Relaxed structures: ZrPdSi

Hydrostatic pressure was applied to ZrPdSi. The atoms and the lattice relaxed at each pressure.

ZrPdSi (Pnma), at 2 GPa, relaxed in r2SCAN:
{"group": "Pnma", "cell": {"a": 6.608, "b": 3.885, "c": 7.586}, "sites": [["Pd", "4c", 0.1429, 0.25, 0.4384], ["Si", "4c", 0.2388, 0.75, 0.6227], ["Zr", "4c", 0.026, 0.25, 0.8194]]}

ZrPdSi (Pnma), at 2 GPa, relaxed in PBEsol:
{"group": "Pnma", "cell": {"a": 6.551, "b": 3.86, "c": 7.542}, "sites": [["Pd", "4c", 0.1431, 0.25, 0.4388], ["Si", "4c", 0.2385, 0.75, 0.6233], ["Zr", "4c", 0.0264, 0.25, 0.82]]}

ZrPdSi (Pnma), at 2 GPa, relaxed in HSE06:
{"group": "Pnma", "cell": {"a": 6.602, "b": 3.871, "c": 7.568}, "sites": [["Pd", "4c", 0.1429, 0.25, 0.4388], ["Si", "4c", 0.2397, 0.75, 0.6228], ["Zr", "4c", 0.026, 0.25, 0.8191]]}

ZrPdSi (Pnma), at 2 GPa, relaxed in HISS:
{"group": "Pnma", "cell": {"a": 6.595, "b": 3.864, "c": 7.554}, "sites": [["Pd", "4c", 0.1429, 0.25, 0.4387], ["Si", "4c", 0.24, 0.75, 0.6228], ["Zr", "4c", 0.0259, 0.25, 0.8188]]}

ZrPdSi (Pnma), at 4 GPa, relaxed in r2SCAN:
{"group": "Pnma", "cell": {"a": 6.582, "b": 3.871, "c": 7.561}, "sites": [["Pd", "4c", 0.143, 0.25, 0.4383], ["Si", "4c", 0.2388, 0.75, 0.6228], ["Zr", "4c", 0.0261, 0.25, 0.8196]]}

ZrPdSi (Pnma), at 4 GPa, relaxed in PBEsol:
{"group": "Pnma", "cell": {"a": 6.527, "b": 3.846, "c": 7.518}, "sites": [["Pd", "4c", 0.1431, 0.25, 0.4388], ["Si", "4c", 0.2385, 0.75, 0.6234], ["Zr", "4c", 0.0265, 0.25, 0.8201]]}

ZrPdSi (Pnma), at 4 GPa, relaxed in HSE06:
{"group": "Pnma", "cell": {"a": 6.576, "b": 3.857, "c": 7.544}, "sites": [["Pd", "4c", 0.1429, 0.25, 0.4387], ["Si", "4c", 0.2396, 0.75, 0.623], ["Zr", "4c", 0.0261, 0.25, 0.8193]]}

ZrPdSi (Pnma), at 4 GPa, relaxed in HISS:
{"group": "Pnma", "cell": {"a": 6.57, "b": 3.85, "c": 7.53}, "sites": [["Pd", "4c", 0.1429, 0.25, 0.4387], ["Si", "4c", 0.2399, 0.75, 0.623], ["Zr", "4c", 0.0259, 0.25, 0.819]]}

ZrPdSi (Pnma), at 6 GPa, relaxed in r2SCAN:
{"group": "Pnma", "cell": {"a": 6.557, "b": 3.857, "c": 7.538}, "sites": [["Pd", "4c", 0.143, 0.25, 0.4383], ["Si", "4c", 0.2387, 0.75, 0.623], ["Zr", "4c", 0.0261, 0.25, 0.8197]]}

ZrPdSi (Pnma), at 6 GPa, relaxed in PBEsol:
{"group": "Pnma", "cell": {"a": 6.503, "b": 3.833, "c": 7.495}, "sites": [["Pd", "4c", 0.1432, 0.25, 0.4388], ["Si", "4c", 0.2385, 0.75, 0.6236], ["Zr", "4c", 0.0266, 0.25, 0.8203]]}

ZrPdSi (Pnma), at 6 GPa, relaxed in HSE06:
{"group": "Pnma", "cell": {"a": 6.551, "b": 3.843, "c": 7.52}, "sites": [["Pd", "4c", 0.1429, 0.25, 0.4387], ["Si", "4c", 0.2395, 0.75, 0.6231], ["Zr", "4c", 0.0262, 0.25, 0.8194]]}

ZrPdSi (Pnma), at 6 GPa, relaxed in HISS:
{"group": "Pnma", "cell": {"a": 6.546, "b": 3.838, "c": 7.508}, "sites": [["Pd", "4c", 0.143, 0.25, 0.4387], ["Si", "4c", 0.2398, 0.75, 0.6231], ["Zr", "4c", 0.026, 0.25, 0.8192]]}
